Crystal record: Pt2Ni6Si3Ge (P3m1)

This crystal was built from Co2Ni6Si3Ge (P3m1; itself made from Ni2Si by substitution) by replacing Co by Pt.

How was it computed?
The geometry is from PBEsol (VASP, 500 eV cutoff) under symmetry constraints. Values from the machine-learned potential MACE-MPA-0 and revTPSS (VASP) follow a separate relaxation.

Computing times, on virtual CPUs of a shared server
Method | k-points | One run
PBEsol (VASP) | 10×10×4 | 80 s on 6 CPUs
revTPSS (VASP) | 10×10×4 | 3.5 min on 16 CPUs
MACE-MPA-0 | n/a | 1 s on 1 CPU
One run is the wall time to compute the 12-atom cell from scratch, at fixed geometry with those k-points, plus any analysis of its bands, orbitals and charges, which differs between methods.

The density of states is a broadened average over interpolated bands, and can be 20% or more from the value at the Fermi level itself. The properties listed below are for a state with no moment on Ni.

What does the calculation predict?
Formation energy (eV/atom): PBEsol gives −0.496, MACE-MPA-0 gives −0.429
Volume per atom (Å³): PBEsol gives 11.98, MACE-MPA-0 gives 12.39, revTPSS gives 11.72
Bulk modulus (GPa): MACE-MPA-0 gives 137
Density of states within 0.4 eV of E_F (states/eV per atom): PBEsol gives 0.47, revTPSS gives 0.48

It has no band gap in PBEsol, and the states at the Fermi level are mainly Ni d.

What is known of its stability?
At 0 K, MACE-MPA-0 finds it unstable, with imaginary vibration in a supercell of 48 atoms (down to 47i cm⁻¹).

Where are the atoms?
The crystal is trigonal (P3m1). Its primitive cell in extended XYZ format, in Å:
12
Lattice="3.9357 0 0 -1.9679 3.4084 0 0 0 10.7176" pbc="T T T"
Si 0 0 1.239
Si 1.968 1.136 4.051
Si 1.968 1.136 8.956
Pt 0 2.272 2.789
Pt 0 0 9.523
Ni 1.968 1.136 1.47
Ni 0 0 4.15
Ni 0 2.272 0.195
Ni 1.968 1.136 6.63
Ni 0 2.272 7.996
Ni 0 2.272 5.388
Ge 0 0 6.56